Monoclinic Sr2CAs2BrI from first principles

Sr2CAs2BrI was built from Ba2CN2BrI (Cm) by replacing Ba by Sr, then replacing N by As.

Our DFT code relaxed the cell in r2SCAN, with our DFT code's soft PAW datasets, plane waves to 500 eV, Gaussian smearing of 0.02 eV. That geometry also served for G0W0@r2SCAN (VASP).

Computing times, on virtual CPUs of a shared AMD EPYC server
Method | k-points | One run
r2SCAN (our DFT code) | 6×6×3 | 86 s on 1 CPU
GLLB-SC (GPAW) | 6×6×3 | not given
TASK (VASP) | 6×6×3 | not given
HSE06 (VASP) | 4×4×2 | not given
HISS+SOC (our DFT code) | 4×4×2 | 4 min on 4 CPUs
G0W0@r2SCAN (VASP) | 3×3×2 | not given
evGW@r2SCAN (VASP) | 3×3×1 | not given
One run is the wall time to compute the 7-atom cell from scratch, at fixed geometry with those k-points, plus any analysis of its bands, orbitals and charges, which differs between methods.

An atom moved by 0.9 Å as the cell relaxed, so its bonds may not be those that it was built with. The cell's proportions changed by 43% as it relaxed. The G0W0@r2SCAN k-mesh misses a band edge, which was reached by a step of 0.49 eV along the r2SCAN bands. Spin-orbit coupling is left out of the properties listed below, though the crystal holds I. The formation energy's elemental references include the Br2 molecule, diamond-cubic C and the I2 molecule.

Property | Method and value
Band gap (eV) | r2SCAN gives 1.37, G0W0@r2SCAN gives 2.42
Formation energy (eV/atom) | r2SCAN gives −1.028
Volume per atom (Å³) | r2SCAN gives 32.93
Mean static permittivity | r2SCAN gives 11.4

In r2SCAN the gap is indirect; the valence edge is mainly As p; the conduction edge is mainly As p and C p. evGW@r2SCAN tends to overestimate gaps. The self-consistent evGW@r2SCAN in the program VASP gives a band gap of 2.78 eV. The machine-learned potential MACE-MPA-0 has no result, as it relaxes the crystal to another structure.

At 0 K, r2SCAN finds no imaginary vibration at the zone centre, though PBEsol in our DFT code finds almost no stiffness against one strain.

Monoclinic, Cm (No. 8), with a = 9.206 Å, b = 5.524 Å, c = 9.421 Å, β = 105.8°
C 2a (0.324, 0, 0.201)
As 2a (0.445, 0, 0.085), 2a (0.203, 0, 0.316)
Br 2a (0.957, 0, 0.559)
I 2a (0.686, 0, 0.820)
Sr 2a (0.064, 0, 0.955), 2a (0.588, 0, 0.447)